Relaxed structures: CdSnCl6

One point defect at a time was put into CdSnCl6: Cd interstitial; Sn interstitial. The perfect cell has 32 atoms. Its lattice was held, and the atoms relaxed.

A neutral Cd interstitial in CdSnCl6 (R-3), 32-atom cell, relaxed in r2SCAN (VASP):
33
Lattice="0 7.2889 5.7907 -6.3124 3.6444 -5.7907 -6.3124 -3.6444 5.7907" pbc="T T T"
Cd -6.444 3.727 -2.805
Cl -4.232 3.555 -1.519
Cl -7.629 1.84 -1.421
Cl -7.481 5.489 -1.31
Cd -3.124 5.564 0.137
Cl -11.702 1.492 1.145
Cl -8.63 -0.06 1.389
Cl -5.361 1.929 1.374
Cl -2.202 3.66 1.354
Cl -8.395 7.447 1.442
Cl -2.302 -0.05 1.516
Cl -5.522 5.41 1.466
Cl -8.509 3.582 1.599
Cl -5.273 8.998 1.563
Sn -6.387 3.649 2.879
Cl -4.297 3.679 4.133
Cl -10.35 7.101 4.092
Cl -4.355 -0.289 4.248
Cl -7.283 1.849 4.208
Cl -7.552 -1.512 4.256
Cl -7.382 5.381 4.347
Cl -4.123 7.376 4.311
Cl -1.265 5.426 4.39
Cl -10.444 3.717 4.635
Cd -3.301 1.747 5.779
Cd -6.335 7.263 5.802
Cl -5.401 2.088 7.002
Cl -5.274 5.343 7.181
Cl -8.263 3.773 7.423
Sn -6.221 0.181 8.579
Sn -9.49 5.441 8.611
Sn -3.309 5.372 8.572
Cd -6.348 3.713 10.918

A neutral Cd interstitial in CdSnCl6 (R-3), 32-atom cell, relaxed in PBEsol (GPAW):
33
Lattice="0 7.2282 5.7285 -6.2598 3.6141 -5.7285 -6.2598 -3.6141 5.7285" pbc="T T T"
Cd -6.393 3.68 -2.774
Cl -4.206 3.528 -1.487
Cl -7.568 1.833 -1.38
Cl -7.416 5.457 -1.307
Cd -3.09 5.527 0.141
Cl -11.614 1.494 1.144
Cl -2.191 3.627 1.335
Cl -8.562 -0.039 1.358
Cl -5.292 1.904 1.353
Cl -5.475 5.381 1.428
Cl -8.304 7.367 1.422
Cl -2.281 -0.036 1.494
Cl -5.252 8.923 1.53
Cl -8.454 3.544 1.577
Sn -6.328 3.621 2.851
Cl -4.235 3.652 4.094
Cl -10.267 7.01 4.053
Cl -7.472 -1.482 4.215
Cl -4.337 -0.279 4.219
Cl -7.23 1.814 4.169
Cl -7.335 5.348 4.314
Cl -4.091 7.289 4.266
Cl -1.266 5.393 4.361
Cl -10.359 3.689 4.583
Cd -3.263 1.724 5.721
Cd -6.276 7.205 5.747
Cl -5.356 2.076 6.91
Cl -5.247 5.279 7.09
Cl -8.164 3.731 7.337
Sn -6.172 0.177 8.49
Sn -3.284 5.324 8.481
Sn -9.415 5.395 8.513
Cd -6.29 3.696 10.789

A neutral Sn interstitial in CdSnCl6 (R-3), 32-atom cell, relaxed in r2SCAN (VASP) (doubtful: the result may have an error that comes from the set-up or the analysis):
{"group": "R3", "cell": {"a": 12.625, "c": 17.372}, "sites": [["Cd", "3a", 0, 0, 0.9999], ["Cd", "9b", 0.1671, 0.355, 0.3409], ["Cl", "9b", 0.0031, 0.8235, 0.9234], ["Cl", "9b", 0.0034, 0.6676, 0.0943], ["Cl", "9b", 0.0048, 0.8262, 0.2459], ["Cl", "9b", 0.0056, 0.3243, 0.9109], ["Cl", "9b", 0.0139, 0.835, 0.5964], ["Cl", "9b", 0.0178, 0.1588, 0.761], ["Cl", "9b", 0.1414, 0.4686, 0.0809], ["Cl", "9b", 0.1703, 0.4873, 0.7547], ["Sn", "3a", 0, 0, 0.3457], ["Sn", "3a", 0, 0, 0.5231], ["Sn", "9b", 0.0047, 0.5082, 0.5021]]}

A neutral Sn interstitial in CdSnCl6 (R-3), 32-atom cell, relaxed in PBEsol (GPAW) (doubtful: the result may have an error that comes from the set-up or the analysis):
{"group": "R3", "cell": {"a": 12.52, "c": 17.186}, "sites": [["Cd", "3a", 0, 0, 0.9991], ["Cd", "9b", 0.1667, 0.3549, 0.3418], ["Cl", "9b", 0.0019, 0.8222, 0.9245], ["Cl", "9b", 0.0038, 0.3238, 0.9115], ["Cl", "9b", 0.0055, 0.6685, 0.0939], ["Cl", "9b", 0.0072, 0.8284, 0.2452], ["Cl", "9b", 0.0135, 0.8327, 0.597], ["Cl", "9b", 0.0164, 0.1559, 0.761], ["Cl", "9b", 0.1425, 0.4694, 0.0817], ["Cl", "9b", 0.1686, 0.4878, 0.7535], ["Sn", "3a", 0, 0, 0.3431], ["Sn", "3a", 0, 0, 0.5226], ["Sn", "9b", 0.0047, 0.508, 0.5017]]}
